Relaxed structures: Zn4S3Te

One point defect at a time was put into Zn4S3Te: Te-on-S antisite (site 2 of 2); Te vacancy; O interstitial. The perfect cell has 32 atoms. Its lattice was held, and the atoms relaxed.

Zn4S3Te (P-4m2), relaxed in PBEsol:
{"group": "P-4m2", "cell": {"a": 3.928, "c": 10.994}, "sites": [["S", "1d", 0, 0, 0.5], ["S", "2f", 0.5, 0.5, 0.2673], ["Te", "1a", 0, 0, 0], ["Zn", "2g", 0, 0.5, 0.1505], ["Zn", "2g", 0, 0.5, 0.6161]]}

A neutral Te-on-S antisite (site 2 of 2) in Zn4S3Te (P-4m2), 32-atom cell, relaxed in PBEsol:
{"group": "I-4m2", "cell": {"a": 7.855, "c": 21.988}, "sites": [["S", "2c", 0, 0.5, 0.25], ["S", "4e", 0, 0, 0.2504], ["S", "16j", 0.2445, 0.255, 0.3685], ["Te", "2a", 0, 0, 0], ["Te", "2b", 0, 0, 0.5], ["Te", "2d", 0, 0.5, 0.75], ["Te", "4f", 0, 0.5, 0.5046], ["Zn", "8i", 0, 0.2306, 0.8147], ["Zn", "8i", 0, 0.246, 0.5766], ["Zn", "8i", 0, 0.2518, 0.3078], ["Zn", "8i", 0, 0.2565, 0.0719]]}

A neutral Te-on-S antisite (site 2 of 2) in Zn4S3Te (P-4m2), 32-atom cell, relaxed in r2SCAN:
{"group": "I-4m2", "cell": {"a": 7.913, "c": 22.109}, "sites": [["S", "2b", 0, 0, 0.5], ["S", "4f", 0, 0.5, 0.5003], ["S", "16j", 0.2446, 0.2449, 0.6185], ["Te", "2a", 0, 0, 0], ["Te", "2c", 0, 0.5, 0.25], ["Te", "2d", 0, 0.5, 0.75], ["Te", "4e", 0, 0, 0.2455], ["Zn", "8i", 0, 0.2438, 0.3218], ["Zn", "8i", 0, 0.2482, 0.5578], ["Zn", "8i", 0, 0.2538, 0.8264], ["Zn", "8i", 0, 0.2692, 0.0645]]}

A neutral Te vacancy in Zn4S3Te (P-4m2), 32-atom cell, relaxed in PBEsol:
{"group": "Imm2", "cell": {"a": 7.855, "b": 7.855, "c": 21.988}, "sites": [["S", "2a", 0, 0, 0.2527], ["S", "2a", 0, 0, 0.7478], ["S", "2b", 0, 0.5, 0.2532], ["S", "2b", 0, 0.5, 0.7525], ["S", "8e", 0.2453, 0.2444, 0.1334], ["S", "8e", 0.2481, 0.2545, 0.3696], ["Te", "2a", 0, 0, 0.5015], ["Te", "2b", 0, 0.5, 0.0052], ["Te", "2b", 0, 0.5, 0.5119], ["Zn", "4c", 0.1638, 0, 0.0664], ["Zn", "4c", 0.2425, 0, 0.5809], ["Zn", "4c", 0.2448, 0, 0.8076], ["Zn", "4c", 0.2485, 0, 0.3103], ["Zn", "4d", 0, 0.2533, 0.1931], ["Zn", "4d", 0, 0.2566, 0.6894], ["Zn", "4d", 0, 0.2642, 0.4323], ["Zn", "4d", 0, 0.2778, 0.9203]]}

A neutral Te vacancy in Zn4S3Te (P-4m2), 32-atom cell, relaxed in r2SCAN:
{"group": "Imm2", "cell": {"a": 7.913, "b": 7.913, "c": 22.109}, "sites": [["S", "2a", 0, 0, 0.2525], ["S", "2a", 0, 0, 0.7484], ["S", "2b", 0, 0.5, 0.2536], ["S", "2b", 0, 0.5, 0.7524], ["S", "8e", 0.2454, 0.246, 0.1339], ["S", "8e", 0.2485, 0.2539, 0.3694], ["Te", "2a", 0, 0, 0.5018], ["Te", "2b", 0, 0.5, 0.0046], ["Te", "2b", 0, 0.5, 0.5109], ["Zn", "4c", 0.1621, 0, 0.0674], ["Zn", "4c", 0.2429, 0, 0.5808], ["Zn", "4c", 0.2449, 0, 0.8077], ["Zn", "4c", 0.2481, 0, 0.3097], ["Zn", "4d", 0, 0.254, 0.1932], ["Zn", "4d", 0, 0.2561, 0.6895], ["Zn", "4d", 0, 0.2632, 0.4324], ["Zn", "4d", 0, 0.28, 0.9193]]}

A neutral O interstitial in Zn4S3Te (P-4m2), 32-atom cell, relaxed in PBEsol:
33
Lattice="0 7.8551 0 -7.8551 0 0 3.9276 3.9276 10.9938" pbc="T T T"
Te -3.385 4.092 0.642
Zn -0.102 1.983 1.581
Zn -0.155 5.818 1.592
Zn -4.222 6.209 1.707
Zn -4.065 1.959 1.825
S -2.084 5.9 2.931
S -6.056 1.936 2.966
S -1.993 1.898 2.973
S -6.106 5.939 2.975
Zn -5.975 3.93 4.175
Zn -2.024 3.909 4.18
Zn -2.002 7.822 4.267
Zn -6.038 7.867 4.28
S -4 3.898 5.406
S -0.072 3.916 5.446
S -4.018 7.849 5.465
S -0.093 7.841 5.58
Zn -3.98 5.849 6.673
Zn -3.979 9.827 6.723
Zn -0.063 5.829 6.762
Zn -0.07 9.853 6.764
S -2.053 5.835 7.963
S 1.94 5.792 7.956
S -2.033 9.842 8.012
S 1.917 9.851 7.997
Zn 1.945 7.804 9.091
Zn -1.805 7.816 9.195
Zn -2.11 3.929 9.29
Zn 1.89 3.908 9.328
O 0.04 7.706 9.734
Te -3.814 7.827 10.836
Te -0.132 4.124 10.929
Te 3.82 11.749 10.99

A neutral O interstitial in Zn4S3Te (P-4m2), 32-atom cell, relaxed in r2SCAN:
33
Lattice="0 7.9128 0 -7.9128 0 0 3.9564 3.9564 11.0546" pbc="T T T"
Te -3.468 3.982 0.62
Zn -0.112 2.016 1.597
Zn -0.12 5.888 1.599
Zn -4.136 1.837 1.787
Zn -4.16 6.126 1.77
S -6.106 1.939 2.988
S -2.036 1.935 2.981
S -6.114 5.977 2.99
S -2.05 5.971 2.975
Zn -6.021 3.957 4.198
Zn -2.037 3.954 4.212
Zn -6.077 7.915 4.306
Zn -2.01 7.908 4.298
S -4.033 3.952 5.436
S -0.07 3.954 5.48
S -4.043 7.912 5.5
S -0.086 7.911 5.613
Zn -4.015 5.906 6.73
Zn -4.014 9.914 6.739
Zn -0.066 5.885 6.803
Zn -0.067 9.936 6.803
S -2.064 5.885 8.019
S 1.943 5.866 8.023
S -2.061 9.934 8.027
S 1.939 9.948 8.03
Zn 1.944 7.904 9.15
Zn -1.845 7.906 9.221
Zn -2.132 3.956 9.343
Zn 1.906 3.953 9.379
O 0.009 7.891 9.756
Te -3.835 7.908 10.904
Te -0.134 3.987 10.99
Te 3.845 11.863 11.051
